Relaxed structures: SiO2

Films of SiO2 with (0001) faces were cut to different thicknesses. Each has the bulk's composition, and bare surfaces. The in-plane lattice was held at the bulk's, and all atoms relaxed.

The (0001) surface of SiO2 (P3121), 11.0 Å film, relaxed in PBE (VASP):
18
Lattice="5.0293 0 0 -2.5147 4.3555 0 0 0 23.6265" pbc="T T F"
O -0.53 1.696 6.677
Si 0.713 1.866 7.547
O 1.753 0.719 7.979
O 1.132 3.213 8.372
Si 2.744 0.034 9.063
O 3.743 1.128 9.756
O -0.692 3.697 10.23
Si -1.189 2.299 10.899
O 2.386 2.538 11.586
O -0.129 1.818 12.041
Si 1.325 2.056 12.727
O 1.822 0.658 13.396
O 1.229 3.227 13.87
Si 0.229 4.322 14.563
O 3.647 1.142 15.255
O -0.762 3.637 15.647
Si 3.228 2.49 16.08
O 1.984 2.659 16.95

The (0001) surface of SiO2 (P3121), 12.9 Å film, relaxed in PBE (VASP):
21
Lattice="5.0293 0 0 -2.5147 4.3555 0 0 0 25.4658" pbc="T T F"
O -0.628 1.765 6.667
Si 0.613 1.934 7.54
O 1.649 0.785 7.977
O 1.032 3.282 8.366
Si 2.644 0.102 9.059
O 3.643 1.2 9.747
O -0.784 3.765 10.232
Si -1.276 2.363 10.897
O 2.31 2.603 11.602
O -0.202 1.867 12.018
Si 1.233 2.136 12.733
O 1.718 0.759 13.448
O 1.099 3.302 13.864
Si 2.684 0.077 14.569
O 3.653 1.204 15.234
O -0.782 3.755 15.719
Si -1.233 2.341 16.407
O 2.326 2.535 17.1
O -0.145 1.821 17.489
Si 1.368 1.498 17.925
O 1.843 0.339 18.799
